Relaxed structures: As2S3

In As2S3, one As atom in 16 (site 1 of 4) was replaced by Si, Cd or Pb. All runs used one cell of 40 atoms, in which the atoms and the lattice relaxed.

As2S3 (P-1), relaxed in rVV10:
{"group": "P-1", "cell": {"a": 5.894, "b": 8.786, "c": 10.173, "alpha": 78.46, "beta": 77.42, "gamma": 89.65}, "sites": [["As", "2i", 0.0506, 0.1383, 0.3376], ["As", "2i", 0.1767, 0.8265, 0.1583], ["As", "2i", 0.397, 0.3613, 0.6716], ["As", "2i", 0.401, 0.6814, 0.8348], ["S", "2i", 0.0571, 0.2756, 0.6261], ["S", "2i", 0.0822, 0.0843, 0.1192], ["S", "2i", 0.2289, 0.3846, 0.258], ["S", "2i", 0.2661, 0.4254, 0.8868], ["S", "2i", 0.3235, 0.7749, 0.6185], ["S", "2i", 0.4886, 0.8859, 0.2435]]}

Si substituting for As (site 1 of 4) in As2S3 (P-1), 1 in 16, spin-polarized, relaxed in rVV10:
40
Lattice="-5.8772 8.7092 0.0799 -3.5076 2.0672 9.7747 5.9618 8.7354 -0.1318" pbc="T T T"
S -1.266 5.2 1.127
S 0.795 9.727 1.122
S -1.244 13.908 1.097
S -5.035 9.685 1.171
As 1.424 7.534 1.48
As -2.037 3.088 1.636
As -4.458 7.481 1.625
As -1.952 11.783 1.654
S 3.486 8.227 2.228
S -2.435 8.194 2.45
S 2.003 12.637 2.46
S -3.896 12.564 2.642
Si -4.919 10.701 3.1
As -1.525 6.205 3.225
As 1.137 10.626 3.247
As -1.522 14.959 3.165
S 0.582 7.088 3.606
S -0.987 2.643 3.704
S -5.38 7.09 3.714
S -0.966 11.428 3.734
S -2.436 8.068 6.018
S 1.929 12.428 6.026
S -2.436 16.786 5.98
S -3.974 12.423 6.134
As -4.529 8.946 6.447
As 1.345 8.901 6.395
As -1.864 13.282 6.539
As -1.921 4.553 6.562
S -5.436 6.941 7.222
S 0.469 6.899 7.19
S -0.991 11.296 7.375
S -6.902 11.283 7.458
As -1.414 16.453 8.05
As -1.483 7.699 8.112
As 1.062 11.992 8.143
As -4.859 12.005 8.243
S 1.697 9.804 8.513
S -2.197 5.571 8.649
S -4.221 9.817 8.595
S -2.103 14.321 8.619

Cd substituting for As (site 1 of 4) in As2S3 (P-1), 1 in 16, relaxed in rVV10:
40
Lattice="-5.9943 8.6711 0.1086 -3.5868 2.0863 9.6764 6.0557 8.679 -0.1156" pbc="T T T"
S -4.75 9.588 0.927
S 0.751 9.527 1.148
S -0.926 13.883 1.077
S -1.288 5.029 1.229
As -4.345 7.451 1.511
As 1.454 7.357 1.563
As -1.981 11.887 1.584
As -2.124 2.947 1.844
S 3.514 8.132 2.237
S 1.915 12.5 2.393
S -2.34 8.086 2.454
S -3.711 12.92 2.592
Cd -5.058 10.831 3.108
As -1.376 14.893 3.113
As 1.052 10.518 3.234
As -1.524 6.095 3.278
S -5.397 7.273 3.595
S 0.602 6.929 3.698
S -1.045 11.327 3.674
S -1.319 2.558 3.941
S -2.627 16.699 5.95
S -2.577 8.066 6.01
S -4.082 12.353 6.049
S 1.906 12.424 6.004
As -4.68 8.931 6.409
As 1.282 8.882 6.357
As -1.956 13.201 6.446
As -2.054 4.632 6.52
S -5.661 6.933 7.094
S 0.35 6.895 7.159
S -1.026 11.241 7.293
S -7.063 11.312 7.343
As -1.543 16.363 7.981
As -1.59 7.721 8.097
As 1.013 11.967 8.118
As -5.012 11.987 8.161
S 1.662 9.788 8.463
S -2.18 14.211 8.539
S -2.335 5.611 8.636
S -4.442 9.782 8.563

Pb substituting for As (site 1 of 4) in As2S3 (P-1), 1 in 16, spin-polarized, relaxed in rVV10:
40
Lattice="-5.8869 8.7763 0.0109 -3.372 2.1004 9.7471 5.9615 8.797 -0.0324" pbc="T T T"
S -4.984 9.678 1.004
S -0.958 14.124 1.038
S 0.81 9.677 1.144
S -1.238 5.265 1.175
As -4.381 7.575 1.485
As -1.916 12.061 1.48
As 1.476 7.51 1.608
As -1.902 3.094 1.743
S 1.954 12.683 2.317
S -3.801 12.932 2.35
S -2.375 8.271 2.397
S 3.5 8.255 2.399
As -1.417 15.039 3.127
As -1.542 6.268 3.243
As 1.097 10.73 3.205
S -5.312 7.173 3.618
Pb -4.621 10.597 3.579
S -1.017 11.56 3.603
S 0.561 7.122 3.712
S -1.233 2.839 3.886
S -2.317 16.884 6.031
S -2.373 8.12 6.083
S -3.9 12.584 6.088
S 2.031 12.563 6.052
As 1.466 8.984 6.425
As -1.818 4.608 6.497
As -1.769 13.399 6.488
As -4.465 8.941 6.562
S 0.573 6.992 7.237
S -5.369 6.957 7.327
S -6.808 11.377 7.292
S -0.886 11.394 7.253
As 1.121 12.118 8.146
As -1.418 16.5 8.146
As -1.397 7.719 8.173
As -4.825 12.108 8.189
S 1.763 9.937 8.526
S -2.065 5.568 8.64
S -4.154 9.944 8.635
S -2.039 14.325 8.613
